Relaxed structures: Hf2TiS3Se3

The amount of As in Hf2TiS3Se3 was varied, by putting it in place of one S atom (site 3 of 3) in cells of 36 and 18 atoms. In each cell the atoms and the lattice relaxed.

Hf2TiS3Se3 (P3m1), relaxed in PBE+D3(BJ) (VASP):
{"group": "P3m1", "cell": {"a": 3.583, "c": 17.553}, "sites": [["Hf", "1a", 0, 0, 0.3337], ["Hf", "1a", 0, 0, 0.9934], ["S", "1b", "1/3", "2/3", 0.0769], ["S", "1b", "1/3", "2/3", 0.751], ["S", "1c", "2/3", "1/3", 0.9103], ["Se", "1b", "1/3", "2/3", 0.4274], ["Se", "1c", "2/3", "1/3", 0.24], ["Se", "1c", "2/3", "1/3", 0.5891], ["Ti", "1a", 0, 0, 0.6782]]}

Hf2TiS3Se3 (P3m1), relaxed in LDA (SIESTA):
{"group": "P3m1", "cell": {"a": 3.539, "c": 17.134}, "sites": [["Hf", "1a", 0, 0, 0.333], ["Hf", "1a", 0, 0, 0.994], ["S", "1b", "1/3", "2/3", 0.0788], ["S", "1b", "1/3", "2/3", 0.753], ["S", "1c", "2/3", "1/3", 0.9093], ["Se", "1b", "1/3", "2/3", 0.4281], ["Se", "1c", "2/3", "1/3", 0.2378], ["Se", "1c", "2/3", "1/3", 0.5874], ["Ti", "1a", 0, 0, 0.6786]]}

As substituting for S (site 3 of 3) in Hf2TiS3Se3 (P3m1), 8.33% As, relaxed in PBE+D3(BJ) (VASP):
{"group": "P3m1", "cell": {"a": 7.184, "c": 17.457}, "sites": [["As", "1a", 0, 0, 0.7596], ["Hf", "1b", "1/3", "2/3", 0.334], ["Hf", "1b", "1/3", "2/3", 0.9913], ["Hf", "3d", 0.3334, 0.1667, 0.334], ["Hf", "3d", 0.3336, 0.1668, 0.9939], ["S", "1a", 0, 0, 0.0775], ["S", "1c", "2/3", "1/3", 0.9105], ["S", "3d", 0.0021, 0.501, 0.0767], ["S", "3d", 0.0025, 0.5012, 0.7504], ["S", "3d", 0.1652, 0.3304, 0.9097], ["Se", "1a", 0, 0, 0.4276], ["Se", "1c", "2/3", "1/3", 0.2398], ["Se", "1c", "2/3", "1/3", 0.5873], ["Se", "3d", 0.1664, 0.3329, 0.5883], ["Se", "3d", 0.1668, 0.3336, 0.24], ["Se", "3d", 0.5001, 0.0002, 0.4278], ["Ti", "1b", "1/3", "2/3", 0.6791], ["Ti", "3d", 0.3346, 0.1673, 0.677]]}

As substituting for S (site 3 of 3) in Hf2TiS3Se3 (P3m1), 8.33% As, relaxed in LDA (SIESTA):
{"group": "P3m1", "cell": {"a": 7.088, "c": 17.11}, "sites": [["As", "1a", 0, 0, 0.7617], ["Hf", "1b", "1/3", "2/3", 0.3332], ["Hf", "1b", "1/3", "2/3", 0.9916], ["Hf", "3d", 0.3332, 0.1666, 0.3327], ["Hf", "3d", 0.3337, 0.1669, 0.995], ["S", "1a", 0, 0, 0.0796], ["S", "1c", "2/3", "1/3", 0.9102], ["S", "3d", 0.0025, 0.5013, 0.7523], ["S", "3d", 0.0028, 0.5014, 0.0786], ["S", "3d", 0.1647, 0.3294, 0.9092], ["Se", "1a", 0, 0, 0.4274], ["Se", "1c", "2/3", "1/3", 0.237], ["Se", "1c", "2/3", "1/3", 0.5862], ["Se", "3d", 0.1663, 0.3326, 0.5869], ["Se", "3d", 0.1672, 0.3343, 0.2375], ["Se", "3d", 0.5006, 0.0012, 0.4281], ["Ti", "1b", "1/3", "2/3", 0.6794], ["Ti", "3d", 0.335, 0.1675, 0.6776]]}

As substituting for S (site 3 of 3) in Hf2TiS3Se3 (P3m1), 16.7% As, spin-polarized, relaxed in PBE+D3(BJ) (VASP):
18
Lattice="3.5899 0 0 -1.7949 3.1089 0 0 0 35.0049" pbc="T T T"
S 0 2.073 1.359
Se 1.795 1.036 4.213
Hf 0 0 5.847
Se 0 2.073 7.492
Se 1.795 1.036 10.271
Ti 0 0 11.749
As 0 2.073 13.278
S 1.795 1.036 15.911
Hf 0 0 17.383
S 0 2.073 18.839
Se 1.795 1.036 21.697
Hf 0 0 23.341
Se 0 2.073 24.984
Se 1.795 1.036 27.812
Ti 0 0 29.374
S 0 2.073 30.65
S 1.795 1.036 33.446
Hf 0 0 34.901

As substituting for S (site 3 of 3) in Hf2TiS3Se3 (P3m1), 16.7% As, spin-polarized, relaxed in LDA (SIESTA):
18
Lattice="3.5354 0 0 -1.7677 3.0617 0 0 0 34.3472" pbc="T T T"
S 0 2.041 1.34
Se 1.768 1.021 4.059
Hf 0 0 5.69
Se 0 2.041 7.331
Se 1.768 1.021 10.039
Ti 0 0 11.532
As 0 2.041 13.11
S 1.768 1.021 15.635
Hf 0 0 17.107
S 0 2.041 18.554
Se 1.768 1.021 21.267
Hf 0 0 22.901
Se 0 2.041 24.534
Se 1.768 1.021 27.261
Ti 0 0 28.825
S 0 2.041 30.103
S 1.768 1.021 32.78
Hf 0 0 34.231
